Relaxed structures: HgS

In HgS, one S atom in 12 was replaced by C, Ge or Sn. All runs used one cell of 24 atoms, in which the atoms and the lattice relaxed.

HgS (P3221), relaxed in rVV10 (our DFT code):
{"group": "P3_221", "cell": {"a": 4.239, "c": 9.683}, "sites": [["Hg", "3a", 0, 0.7219, "1/3"], ["S", "3b", 0, 0.4939, "5/6"]]}

C substituting for S in HgS (P3221), 1 in 12, relaxed in r2SCAN+D3(BJ) (our DFT code):
24
Lattice="8.362 0 0 -4.181 7.1187 0.0335 0 0.0445 9.4063" pbc="T T T"
Hg 1.486 2.418 0.085
Hg -0.613 6.155 0.219
C 2.301 0.007 1.568
S 6.376 0.007 1.568
S 0.039 3.524 1.606
S 4.22 3.609 1.563
Hg 3.568 0.979 2.95
Hg -0.501 0.973 3.143
Hg -2.695 4.716 3.084
Hg 1.532 4.561 3.159
S -1.062 5.449 4.64
S 1.014 1.84 4.746
S 5.098 1.796 4.674
S 3.113 5.327 4.757
Hg -0.921 3.632 6.219
Hg 1.152 0.03 6.271
Hg 5.248 0.03 6.271
Hg 3.26 3.546 6.356
S 7.294 1.851 7.818
S 5.195 5.338 7.829
S 3.119 1.729 7.936
S 0.917 5.382 7.901
Hg 5.713 2.617 9.417
Hg 3.68 6.205 9.432

C substituting for S in HgS (P3221), 1 in 12, relaxed in rVV10 (our DFT code):
24
Lattice="8.4693 0 0 -4.2347 7.2104 0.0229 0 0.0304 9.5501" pbc="T T T"
Hg 1.504 2.376 0.108
Hg -0.639 6.223 0.201
C 2.303 0.005 1.592
S 6.406 0.005 1.592
S 0.018 3.554 1.623
S 4.252 3.667 1.583
Hg 3.596 0.997 3.005
Hg -2.731 4.844 3.099
Hg -0.551 1.006 3.199
Hg 1.54 4.63 3.199
S -1.052 5.54 4.709
S 5.187 1.839 4.75
S 1.037 1.872 4.811
S 3.171 5.412 4.816
Hg -0.902 3.67 6.316
Hg 1.191 0.02 6.367
Hg 5.355 0.02 6.367
Hg 3.333 3.581 6.441
S -1.064 1.839 7.94
S 5.271 5.379 7.945
S 3.182 1.711 8.047
S 0.953 5.412 8.006
Hg 5.775 2.621 9.557
Hg 3.683 6.244 9.557

C substituting for S in HgS (P3221), 1 in 12, relaxed in HSE06+D3(BJ) (our DFT code):
24
Lattice="8.2629 0 0 -4.1315 7.0403 0.0075 0 0.0101 9.3087" pbc="T T T"
Hg 5.605 2.484 0.005
Hg 3.651 6.058 0.016
Hg -0.622 6.063 0.18
S 4.118 3.537 1.539
C 2.258 0.002 1.551
S 6.291 0.002 1.551
S -0.014 3.506 1.571
Hg 3.509 0.981 2.93
Hg -0.481 0.986 3.095
Hg 1.473 4.56 3.106
Hg 5.547 4.566 3.112
S 5.042 1.78 4.628
S -1.06 5.373 4.581
S 1.021 1.834 4.705
S 3.07 5.291 4.696
Hg 1.2 0.007 6.206
Hg 5.27 0.007 6.206
Hg -0.829 3.572 6.168
Hg 3.303 3.482 6.251
S 7.202 1.763 7.723
S 5.152 5.219 7.714
S 3.071 1.681 7.838
S 0.911 5.274 7.791
Hg 1.416 2.488 9.307

Ge substituting for S in HgS (P3221), 1 in 12, relaxed in r2SCAN+D3(BJ) (our DFT code):
24
Lattice="8.4998 0 0 -4.2499 7.1635 0.0377 0 0.0502 9.5022" pbc="T T T"
Hg 5.837 2.633 0.04
Hg -0.534 6.075 0.065
Ge 2.075 0.008 1.584
S 6.409 0.008 1.584
S 0.092 3.536 1.608
S 4.342 3.644 1.597
Hg 3.716 1.105 3.14
Hg 7.884 0.978 3.204
Hg 1.587 4.548 3.165
Hg -2.733 4.662 3.204
S 3.196 5.301 4.737
S -1.085 5.47 4.712
S 0.933 1.841 4.813
S 5.336 1.877 4.847
Hg 1.086 0.033 6.335
Hg 5.444 0.033 6.335
Hg -0.934 3.666 6.31
Hg 3.316 3.564 6.397
S 1.086 5.354 7.861
S 5.183 5.389 7.895
S 3.165 1.76 7.995
S -1.054 1.929 7.97
Hg 1.517 2.569 9.503
Hg 3.634 6.252 9.504

Ge substituting for S in HgS (P3221), 1 in 12, relaxed in rVV10 (our DFT code):
24
Lattice="8.5971 0 0 -4.2986 7.2639 0.0161 0 0.0213 9.68" pbc="T T T"
Hg 5.883 2.641 0.027
Hg -0.563 6.166 0.029
Ge 2.034 0.004 1.613
S 6.44 0.004 1.613
S 0.067 3.579 1.628
S 4.366 3.692 1.615
Hg 3.736 1.105 3.214
Hg 1.585 4.63 3.216
Hg 7.939 1.007 3.276
Hg -2.768 4.703 3.266
S 3.247 5.391 4.805
S -1.076 5.536 4.794
S 0.967 1.864 4.899
S 5.424 1.904 4.944
Hg -0.908 3.693 6.434
Hg 1.139 0.014 6.453
Hg 5.545 0.014 6.453
Hg 3.391 3.599 6.489
S 1.125 5.388 7.979
S 5.265 5.428 8.024
S 3.222 1.756 8.129
S -1.052 1.902 8.118
Hg 3.641 6.286 9.647
Hg 1.53 2.59 9.657

Ge substituting for S in HgS (P3221), 1 in 12, relaxed in HSE06+D3(BJ) (our DFT code):
24
Lattice="8.3645 0 0 -4.1822 7.0744 0.0334 0 0.0445 9.375" pbc="T T T"
Hg 5.696 2.532 0.039
Hg -0.544 5.958 0.052
Ge 2.017 0.007 1.563
S 6.277 0.007 1.563
S 0.035 3.492 1.591
S 4.217 3.597 1.567
Hg 7.767 1.001 3.147
Hg 3.638 1.132 3.107
Hg 1.514 4.557 3.12
Hg 5.624 4.601 3.184
S -1.065 5.425 4.636
S 3.144 5.277 4.679
S 0.949 1.852 4.755
S 5.258 1.885 4.788
Hg -0.843 3.608 6.214
Hg 1.152 0.03 6.25
Hg 5.424 0.03 6.25
Hg 3.34 3.526 6.319
S 1.076 5.249 7.745
S 5.131 5.282 7.778
S 3.117 1.708 7.897
S -1.038 1.856 7.854
Hg 1.442 2.533 9.349
Hg 3.585 6.133 9.387

Ge substituting for S in HgS (P3221), 1 in 12, relaxed in LDA (SIESTA):
24
Lattice="7.6289 0 0 -3.8145 6.6456 0.0007 0 -0.0021 9.4271" pbc="T T T"
Hg 5.082 2.234 0.014
Hg 3.17 5.585 0.011
Ge 1.445 0 1.571
S 5.25 0 1.571
S -0.354 3.314 1.58
S 3.461 3.331 1.563
Hg 6.984 1.06 3.132
Hg 1.267 4.411 3.129
Hg 3.188 1.088 3.17
Hg -2.488 4.385 3.165
S 5.015 2.003 4.671
S 3.007 5.255 4.708
S 1.123 1.951 4.755
S -0.727 5.297 4.769
Hg 1.235 -0.001 6.285
Hg 5.105 -0.001 6.285
Hg -0.647 3.341 6.313
Hg 3.167 3.302 6.258
S 3.087 1.346 7.801
S -2.691 4.691 7.815
S 6.822 1.388 7.863
S 1.2 4.639 7.899
Hg 1.326 2.258 9.405
Hg -0.626 5.554 9.4

Sn substituting for S in HgS (P3221), 1 in 12, relaxed in r2SCAN+D3(BJ) (our DFT code):
24
Lattice="8.6271 0 0 -4.3136 7.1686 0.0045 0 0.0059 9.5781" pbc="T T T"
Hg 5.957 2.669 0.043
Sn 2.035 0.001 1.596
S 6.479 0.001 1.596
S 0.135 3.53 1.597
S 4.448 3.641 1.6
Hg 7.948 0.955 3.244
Hg 3.827 1.11 3.246
Hg 1.643 4.502 3.155
Hg 5.862 4.575 3.27
S 3.254 5.257 4.716
S -1.123 5.423 4.762
S 0.884 1.808 4.857
S 5.474 1.874 4.94
Hg 1.046 0.004 6.385
Hg 5.565 0.004 6.385
Hg 3.357 3.543 6.405
Hg -0.957 3.633 6.37
S 1.16 5.303 7.836
S 5.197 5.368 7.918
S 3.19 1.754 8.013
S -1.06 1.92 8.059
Hg 1.549 2.601 9.506
Hg -0.487 6.066 9.529
Hg 3.634 6.221 9.531

Sn substituting for S in HgS (P3221), 1 in 12, relaxed in rVV10 (our DFT code):
24
Lattice="8.6909 0 0 -4.3455 7.2714 -0.01 0 -0.0134 9.7535" pbc="T T T"
Hg 5.969 2.67 0.028
Sn 1.978 -0.002 1.626
S 6.479 -0.002 1.626
S 0.1 3.574 1.622
S 4.445 3.693 1.619
Hg 1.624 4.597 3.213
Hg 7.968 0.991 3.322
Hg 3.828 1.115 3.315
Hg 5.9 4.631 3.325
S 3.293 5.357 4.789
S -1.101 5.495 4.839
S 0.93 1.837 4.943
S 5.541 1.907 5.036
Hg 1.113 -0.009 6.502
Hg 5.64 -0.009 6.502
Hg 3.421 3.589 6.505
Hg -0.924 3.665 6.49
S 1.196 5.346 7.959
S 5.275 5.417 8.052
S 3.245 1.758 8.155
S -1.052 1.897 8.206
Hg 1.554 2.622 9.67
Hg -0.518 6.138 9.68
Hg 3.623 6.262 9.673

Sn substituting for S in HgS (P3221), 1 in 12, relaxed in HSE06+D3(BJ) (our DFT code):
24
Lattice="8.4773 0 0 -4.2386 7.0751 0.0017 0 0.0023 9.4532" pbc="T T T"
Hg 5.801 2.567 0.039
Sn 1.99 0 1.576
S 6.337 0 1.576
S 0.069 3.484 1.584
S 4.308 3.592 1.569
Hg 1.562 4.508 3.113
Hg 7.822 0.979 3.187
Hg 3.748 1.132 3.216
Hg 5.701 4.526 3.245
S 3.192 5.235 4.662
S -1.105 5.379 4.688
S 0.903 1.821 4.801
S 5.385 1.884 4.884
Hg 1.127 0.002 6.302
Hg 5.531 0.002 6.302
Hg 3.378 3.51 6.338
Hg -0.861 3.568 6.268
S 1.147 5.194 7.722
S 5.142 5.258 7.805
S 3.134 1.7 7.918
S -1.047 1.843 7.944
Hg 1.462 2.553 9.361
Hg -0.491 5.946 9.39
Hg 3.584 6.099 9.419

Sn substituting for S in HgS (P3221), 1 in 12, relaxed in LDA (SIESTA):
24
Lattice="7.681 0 0 -3.8405 6.671 -0.0122 0 -0.0166 9.4689" pbc="T T T"
Hg 5.117 2.231 0.018
Sn 1.401 -0.003 1.578
S 5.231 -0.003 1.578
S -0.35 3.34 1.577
S 3.49 3.326 1.568
Hg 1.277 4.435 3.127
Hg 6.961 1.107 3.173
Hg -2.477 4.316 3.226
Hg 3.248 1.109 3.265
S 5.079 2.032 4.736
S 3.032 5.276 4.698
S 1.129 1.96 4.797
S -0.706 5.31 4.811
Hg 1.246 -0.011 6.313
Hg 5.171 -0.011 6.313
Hg 3.167 3.31 6.255
Hg -0.673 3.339 6.358
S 3.135 1.339 7.802
S 4.97 4.688 7.816
S 6.873 1.373 7.915
S 1.238 4.617 7.877
Hg -0.592 5.54 9.348
Hg 1.363 2.332 9.387
Hg 3.12 5.542 9.44
